Relaxed structures: Hf3ZrS3Se5

In Hf3ZrS3Se5, every Hf atom was replaced by Ti, V or Sn. Each began in the structure of Hf3ZrS3Se5, and the atoms and the lattice relaxed within its symmetry.

Hf3ZrS3Se5 (Cm), relaxed in r2SCAN+D3(BJ) (VASP):
{"group": "Cm", "cell": {"a": 25.163, "b": 3.709, "c": 6.419, "beta": 104.7}, "sites": [["Hf", "2a", 0.2459, 0, 0.2455], ["Hf", "2a", 0.2464, 0.5, 0.7459], ["Hf", "2a", 0.4997, 0.5, 0.9971], ["S", "2a", 0.1899, 0.5, 0.3569], ["S", "2a", 0.19, 0, 0.856], ["S", "2a", 0.4417, 0.5, 0.6131], ["Se", "2a", 0.0646, 0, 0.3953], ["Se", "2a", 0.0651, 0.5, 0.9019], ["Se", "2a", 0.3115, 0.5, 0.1449], ["Se", "2a", 0.3117, 0, 0.6435], ["Se", "2a", 0.4348, 0, 0.0988], ["Zr", "2a", 0.4986, 0, 0.5011]]}

Hf3ZrS3Se5 (Cm), relaxed in rev-vdW-DF2 (VASP):
{"group": "Cm", "cell": {"a": 25.036, "b": 3.699, "c": 6.399, "beta": 104.73}, "sites": [["Hf", "2a", 0.0004, 0, 0.0032], ["Hf", "2a", 0.2536, 0, 0.2541], ["Hf", "2a", 0.2542, 0.5, 0.7547], ["S", "2a", 0.0595, 0, 0.3887], ["S", "2a", 0.3112, 0.5, 0.1453], ["S", "2a", 0.3114, 0, 0.6442], ["Se", "2a", 0.0667, 0.5, 0.9023], ["Se", "2a", 0.1868, 0.5, 0.355], ["Se", "2a", 0.1871, 0, 0.8534], ["Se", "2a", 0.4336, 0, 0.0972], ["Se", "2a", 0.4341, 0.5, 0.6029], ["Zr", "2a", 0.0015, 0.5, 0.4992]]}

Ti3ZrS3Se5 (Cm), relaxed in rev-vdW-DF2 (VASP):
{"group": "Cm", "cell": {"a": 24.556, "b": 3.536, "c": 6.114, "beta": 104.31}, "sites": [["S", "2a", 0.0619, 0, 0.3802], ["S", "2a", 0.3099, 0, 0.6438], ["S", "2a", 0.3102, 0.5, 0.1444], ["Se", "2a", 0.0671, 0.5, 0.9116], ["Se", "2a", 0.1878, 0.5, 0.3564], ["Se", "2a", 0.1878, 0, 0.8552], ["Se", "2a", 0.4313, 0.5, 0.6089], ["Se", "2a", 0.4324, 0, 0.0866], ["Ti", "2a", 0.0003, 0, 0.0023], ["Ti", "2a", 0.2547, 0, 0.2561], ["Ti", "2a", 0.255, 0.5, 0.7569], ["Zr", "2a", 0.0016, 0.5, 0.4975]]}

V3ZrS3Se5 (Cm), spin-polarized, relaxed in rev-vdW-DF2 (VASP):
{"group": "Cm", "cell": {"a": 24.458, "b": 3.41, "c": 5.915, "beta": 103.92}, "sites": [["S", "2a", 0.1887, 0, 0.8543], ["S", "2a", 0.1907, 0.5, 0.3559], ["S", "2a", 0.4361, 0.5, 0.6221], ["Se", "2a", 0.0687, 0.5, 0.9199], ["Se", "2a", 0.071, 0, 0.3903], ["Se", "2a", 0.3112, 0, 0.6423], ["Se", "2a", 0.3124, 0.5, 0.1439], ["Se", "2a", 0.4325, 0, 0.0824], ["V", "2a", 0.0002, 0, 0.9989], ["V", "2a", 0.2448, 0, 0.2371], ["V", "2a", 0.245, 0.5, 0.7481], ["Zr", "2a", 0.4986, 0, 0.5047]]}

Sn3ZrS3Se5 (Cm), relaxed in rev-vdW-DF2 (VASP):
{"group": "Cm", "cell": {"a": 24.846, "b": 3.767, "c": 6.614, "beta": 103.96}, "sites": [["S", "2a", 0.186, 0.5, 0.3513], ["S", "2a", 0.1863, 0, 0.8526], ["S", "2a", 0.4376, 0.5, 0.6047], ["Se", "2a", 0.0663, 0, 0.4253], ["Se", "2a", 0.0673, 0.5, 0.8865], ["Se", "2a", 0.3137, 0, 0.6342], ["Se", "2a", 0.3137, 0.5, 0.1343], ["Se", "2a", 0.4355, 0, 0.0954], ["Sn", "2a", 0.0087, 0, 0.0316], ["Sn", "2a", 0.2466, 0, 0.2416], ["Sn", "2a", 0.2469, 0.5, 0.7397], ["Zr", "2a", 0.4914, 0, 0.5029]]}

V3ZrS3Se5 (Cm), held on the lattice of Hf3ZrS3Se5, spin-polarized, relaxed in r2SCAN+D3(BJ) (VASP):
{"group": "Cm", "cell": {"a": 25.154, "b": 3.713, "c": 6.417, "beta": 104.68}, "sites": [["S", "2a", 0.0578, 0, 0.3822], ["S", "2a", 0.2941, 0, 0.627], ["S", "2a", 0.3062, 0.5, 0.141], ["Se", "2a", 0.062, 0.5, 0.9198], ["Se", "2a", 0.1924, 0, 0.8486], ["Se", "2a", 0.1966, 0.5, 0.3464], ["Se", "2a", 0.4379, 0.5, 0.6227], ["Se", "2a", 0.4394, 0, 0.0959], ["V", "2a", 0.0005, 0, 0.0049], ["V", "2a", 0.2498, 0, 0.22], ["V", "2a", 0.2596, 0.5, 0.7893], ["Zr", "2a", 0.0036, 0.5, 0.5022]]}

V3ZrS3Se5 (Cm), held on the lattice of Hf3ZrS3Se5, spin-polarized, relaxed in rev-vdW-DF2 (VASP):
{"group": "Cm", "cell": {"a": 25.021, "b": 3.705, "c": 6.397, "beta": 104.7}, "sites": [["S", "2a", 0.1947, 0, 0.8576], ["S", "2a", 0.2024, 0.5, 0.3661], ["S", "2a", 0.4411, 0.5, 0.6189], ["Se", "2a", 0.0616, 0.5, 0.9049], ["Se", "2a", 0.063, 0, 0.3759], ["Se", "2a", 0.3055, 0, 0.6503], ["Se", "2a", 0.3081, 0.5, 0.1541], ["Se", "2a", 0.4368, 0, 0.0774], ["V", "2a", 0.2389, 0, 0.2152], ["V", "2a", 0.2524, 0.5, 0.7797], ["V", "2a", 0.4998, 0.5, 0.9998], ["Zr", "2a", 0.4958, 0, 0.5001]]}
